Relaxed structures: CF4

Hydrostatic pressure was applied to CF4. The atoms and the lattice relaxed at each pressure.

CF4 (C2/c), relaxed in HSE06+D3 (VASP):
{"group": "C2/c", "cell": {"a": 8.477, "b": 4.295, "c": 8.365, "beta": 119.48}, "sites": [["C", "4e", 0, 0.3119, 0.25], ["F", "8f", 0.1005, 0.1338, 0.2059], ["F", "8f", 0.1067, 0.4903, 0.392]]}

CF4 (C2/c), relaxed in rev-vdW-DF2 (VASP):
{"group": "C2/c", "cell": {"a": 8.348, "b": 4.201, "c": 8.186, "beta": 119.57}, "sites": [["C", "4e", 0, 0.188, 0.25], ["F", "8f", 0.1023, 0.3724, 0.2029], ["F", "8f", 0.1109, 0.0031, 0.3967]]}

CF4 (C2/c), relaxed in r2SCAN+D3(BJ) (VASP):
{"group": "C2/c", "cell": {"a": 8.218, "b": 4.12, "c": 8.081, "beta": 119.45}, "sites": [["C", "4e", 0, 0.191, 0.25], ["F", "8f", 0.1048, 0.3777, 0.2047], ["F", "8f", 0.1101, 0.0038, 0.398]]}

CF4 (C2/c), at 0.5 GPa, relaxed in HSE06+D3 (VASP):
{"group": "C2/c", "cell": {"a": 8.366, "b": 4.197, "c": 8.154, "beta": 119.07}, "sites": [["C", "4e", 0, 0.3082, 0.25], ["F", "8f", 0.1009, 0.1262, 0.2032], ["F", "8f", 0.1081, 0.4907, 0.3944]]}

CF4 (C2/c), at 0.5 GPa, relaxed in rev-vdW-DF2 (VASP):
{"group": "C2/c", "cell": {"a": 8.255, "b": 4.126, "c": 8.029, "beta": 119.17}, "sites": [["C", "4e", 0, 0.1939, 0.25], ["F", "8f", 0.104, 0.3815, 0.2025], ["F", "8f", 0.1107, 0.0057, 0.399]]}

CF4 (C2/c), at 0.5 GPa, relaxed in r2SCAN+D3(BJ) (VASP):
{"group": "C2/c", "cell": {"a": 8.141, "b": 4.057, "c": 7.944, "beta": 119.13}, "sites": [["C", "4e", 0, 0.3044, 0.25], ["F", "8f", 0.1059, 0.1149, 0.2039], ["F", "8f", 0.1103, 0.4944, 0.4]]}

CF4 (C2/c), at 1 GPa, relaxed in HSE06+D3 (VASP):
{"group": "C2/c", "cell": {"a": 8.276, "b": 4.133, "c": 8.033, "beta": 118.96}, "sites": [["C", "4e", 0, 0.3053, 0.25], ["F", "8f", 0.1021, 0.1204, 0.2027], ["F", "8f", 0.1088, 0.4906, 0.3964]]}

CF4 (C2/c), at 1 GPa, relaxed in rev-vdW-DF2 (VASP):
{"group": "C2/c", "cell": {"a": 8.177, "b": 4.071, "c": 7.926, "beta": 118.98}, "sites": [["C", "4e", 0, 0.3036, 0.25], ["F", "8f", 0.1052, 0.1135, 0.2021], ["F", "8f", 0.1111, 0.4942, 0.4006]]}

CF4 (C2/c), at 1 GPa, relaxed in r2SCAN+D3(BJ) (VASP):
{"group": "C2/c", "cell": {"a": 8.075, "b": 4.011, "c": 7.845, "beta": 118.95}, "sites": [["C", "4e", 0, 0.3017, 0.25], ["F", "8f", 0.1068, 0.1101, 0.2032], ["F", "8f", 0.1107, 0.4939, 0.4015]]}

CF4 (C2/c), at 1.5 GPa, relaxed in HSE06+D3 (VASP):
{"group": "C2/c", "cell": {"a": 8.218, "b": 4.096, "c": 7.953, "beta": 118.82}, "sites": [["C", "4e", 0, 0.3034, 0.25], ["F", "8f", 0.1031, 0.117, 0.2025], ["F", "8f", 0.109, 0.4904, 0.3977]]}

CF4 (C2/c), at 1.5 GPa, relaxed in rev-vdW-DF2 (VASP):
{"group": "C2/c", "cell": {"a": 8.119, "b": 4.026, "c": 7.839, "beta": 118.84}, "sites": [["C", "4e", 0, 0.3007, 0.25], ["F", "8f", 0.1061, 0.1085, 0.2017], ["F", "8f", 0.1114, 0.4934, 0.4021]]}

CF4 (C2/c), at 1.5 GPa, relaxed in r2SCAN+D3(BJ) (VASP):
{"group": "C2/c", "cell": {"a": 8.023, "b": 3.972, "c": 7.765, "beta": 118.82}, "sites": [["C", "4e", 0, 0.2994, 0.25], ["F", "8f", 0.1075, 0.106, 0.2028], ["F", "8f", 0.1111, 0.4934, 0.4028]]}

CF4 (C2/c), at 2 GPa, relaxed in HSE06+D3 (VASP):
{"group": "C2/c", "cell": {"a": 8.121, "b": 4.051, "c": 7.873, "beta": 118.82}, "sites": [["C", "4e", 0, 0.3027, 0.25], ["F", "8f", 0.1044, 0.1142, 0.2022], ["F", "8f", 0.1101, 0.4917, 0.3992]]}

CF4 (C2/c), at 2 GPa, relaxed in rev-vdW-DF2 (VASP):
{"group": "C2/c", "cell": {"a": 8.068, "b": 3.989, "c": 7.77, "beta": 118.77}, "sites": [["C", "4e", 0, 0.2988, 0.25], ["F", "8f", 0.1068, 0.1049, 0.2013], ["F", "8f", 0.1119, 0.4932, 0.4033]]}

CF4 (C2/c), at 2 GPa, relaxed in r2SCAN+D3(BJ) (VASP):
{"group": "C2/c", "cell": {"a": 7.981, "b": 3.937, "c": 7.695, "beta": 118.67}, "sites": [["C", "4e", 0, 0.2969, 0.25], ["F", "8f", 0.1081, 0.1018, 0.2023], ["F", "8f", 0.1113, 0.4925, 0.4039]]}
